Relaxed structures: MgCdTe2

Films of MgCdTe2 with (11-20) faces were cut to different thicknesses. Each has the bulk's composition, and bare surfaces. Indices refer to the conventional cell of the ordered crystal (R3m). On the cubic axes of the simpler crystal in which Mg and Cd aren't told apart, (11-20) is of the type {110}. The in-plane lattice was held at the bulk's, and all atoms relaxed.

The (11-20) surface of MgCdTe2 (R3m), 4.6 Å film, relaxed in r2SCAN (VASP):
8
Lattice="7.9586 0.0022 0 -2.6693 7.5203 0 0 0 15.2892" pbc="T T F"
Te -1.096 6.418 6.227
Te 4.146 2.686 6.29
Mg 3.75 0.177 7.319
Cd 6.436 3.885 7.325
Cd 7.771 0.125 7.965
Mg 2.415 3.937 7.97
Te 2.812 6.446 8.999
Te 0.238 2.657 9.062

The (11-20) surface of MgCdTe2 (R3m), 6.9 Å film, relaxed in r2SCAN (VASP):
12
Lattice="7.9586 0.0022 0 -2.6693 7.5203 0 0 0 17.5783" pbc="T T F"
Te 3.942 2.794 6.35
Te -1.304 6.593 6.282
Mg 3.803 0.131 6.937
Cd 6.392 3.922 6.965
Te 0.184 2.706 8.789
Mg 2.844 3.624 8.789
Te 2.792 6.455 8.789
Cd -2.406 7.349 8.789
Mg 3.803 0.131 10.642
Cd 6.392 3.922 10.614
Te 3.942 2.794 11.229
Te -1.304 6.593 11.297

The (11-20) surface of MgCdTe2 (R3m), 9.2 Å film, relaxed in r2SCAN (VASP):
16
Lattice="7.9586 0.0022 0 -2.6693 7.5203 0 0 0 19.8675" pbc="T T F"
Te -1.301 6.575 6.209
Te 3.962 2.795 6.3
Mg 3.709 0.186 7.082
Cd 6.354 3.959 7.086
Mg 2.784 3.683 8.634
Cd -2.537 7.42 8.581
Te 0.145 2.745 8.888
Te 2.728 6.487 8.878
Te 4.062 2.727 10.989
Te -1.189 6.505 10.979
Mg 1.45 7.443 11.234
Cd -1.203 3.66 11.287
Cd 7.689 0.199 12.781
Mg 2.374 3.946 12.786
Te 2.627 6.555 13.567
Te 0.034 2.815 13.659

The (11-20) surface of MgCdTe2 (R3m), 11.4 Å film, relaxed in r2SCAN (VASP):
20
Lattice="7.9586 0.0022 0 -2.6693 7.5203 0 0 0 22.1566" pbc="T T F"
Te -1.345 6.617 6.234
Te 3.904 2.825 6.326
Mg 3.7 0.196 7.025
Cd 6.318 3.98 7.018
Mg 2.769 3.686 8.704
Cd -2.527 7.422 8.661
Te 0.129 2.753 8.786
Te 2.727 6.492 8.8
Te 4.004 2.751 11.078
Cd -1.258 3.69 11.078
Te -1.232 6.545 11.078
Mg 1.432 7.456 11.078
Te 0.129 2.753 13.37
Te 2.727 6.492 13.356
Mg 2.769 3.686 13.452
Cd -2.527 7.422 13.495
Mg 3.7 0.196 15.132
Cd 6.318 3.98 15.138
Te 3.904 2.825 15.831
Te -1.345 6.617 15.923

The (11-20) surface of MgCdTe2 (R3m), 11.4 Å film, relaxed in PBEsol (VASP):
20
Lattice="7.9025 0 0 -2.6525 7.4732 0 0 0 22.1566" pbc="T T F"
Te 3.873 2.817 6.319
Te -1.362 6.568 6.267
Mg 3.656 0.204 7.078
Cd 6.264 3.948 7.065
Mg 2.762 3.657 8.707
Cd -2.502 7.378 8.685
Te 0.124 2.729 8.808
Te 2.729 6.449 8.816
Te 3.987 2.735 11.078
Cd -1.246 3.67 11.078
Te -1.23 6.5 11.078
Mg 1.429 7.405 11.078
Te 0.124 2.729 13.348
Te 2.729 6.449 13.341
Mg 2.762 3.657 13.449
Cd -2.502 7.378 13.471
Mg 3.656 0.204 15.079
Cd 6.264 3.948 15.091
Te 3.873 2.817 15.837
Te -1.362 6.568 15.889
